Relaxed structures: SrTiO3

In SrTiO3, one Sr atom in 8 was replaced by Y, La or Bi. All runs used one cell of 40 atoms, in which the atoms and the lattice relaxed.

Y substituting for Sr in SrTiO3 (Pm-3m), 1 in 8, relaxed in r2SCAN (VASP):
{"group": "Pm-3m", "cell": {"a": 7.813}, "sites": [["O", "12i", 0, 0.2428, 0.2428], ["O", "12j", 0.2479, 0.2479, 0.5], ["Sr", "1b", 0.5, 0.5, 0.5], ["Sr", "3c", 0, 0.5, 0.5], ["Sr", "3d", 0, 0, 0.5], ["Ti", "8g", 0.2494, 0.2494, 0.2494], ["Y", "1a", 0, 0, 0]]}

Y substituting for Sr in SrTiO3 (Pm-3m), 1 in 8, relaxed in PBE (VASP):
{"group": "Pm-3m", "cell": {"a": 7.866}, "sites": [["O", "12i", 0, 0.2428, 0.2428], ["O", "12j", 0.2479, 0.2479, 0.5], ["Sr", "1b", 0.5, 0.5, 0.5], ["Sr", "3c", 0, 0.5, 0.5], ["Sr", "3d", 0, 0, 0.5], ["Ti", "8g", 0.2493, 0.2493, 0.2493], ["Y", "1a", 0, 0, 0]]}

La substituting for Sr in SrTiO3 (Pm-3m), 1 in 8, spin-polarized, relaxed in r2SCAN (VASP):
{"group": "Pm-3m", "cell": {"a": 7.833}, "sites": [["La", "1a", 0, 0, 0], ["O", "12i", 0, 0.2459, 0.2459], ["O", "12j", 0.2491, 0.2491, 0.5], ["Sr", "1b", 0.5, 0.5, 0.5], ["Sr", "3c", 0, 0.5, 0.5], ["Sr", "3d", 0, 0, 0.5], ["Ti", "8g", 0.2506, 0.2506, 0.2506]]}

Bi substituting for Sr in SrTiO3 (Pm-3m), 1 in 8, relaxed in r2SCAN (VASP):
{"group": "Pm-3m", "cell": {"a": 7.829}, "sites": [["Bi", "1a", 0, 0, 0], ["O", "12i", 0, 0.2462, 0.2462], ["O", "12j", 0.249, 0.249, 0.5], ["Sr", "1b", 0.5, 0.5, 0.5], ["Sr", "3c", 0, 0.5, 0.5], ["Sr", "3d", 0, 0, 0.5], ["Ti", "8g", 0.2504, 0.2504, 0.2504]]}

Bi substituting for Sr in SrTiO3 (Pm-3m), 1 in 8, relaxed in PBE (VASP):
{"group": "Pm-3m", "cell": {"a": 7.883}, "sites": [["Bi", "1a", 0, 0, 0], ["O", "12i", 0, 0.2465, 0.2465], ["O", "12j", 0.249, 0.249, 0.5], ["Sr", "1b", 0.5, 0.5, 0.5], ["Sr", "3c", 0, 0.5, 0.5], ["Sr", "3d", 0, 0, 0.5], ["Ti", "8g", 0.2504, 0.2504, 0.2504]]}
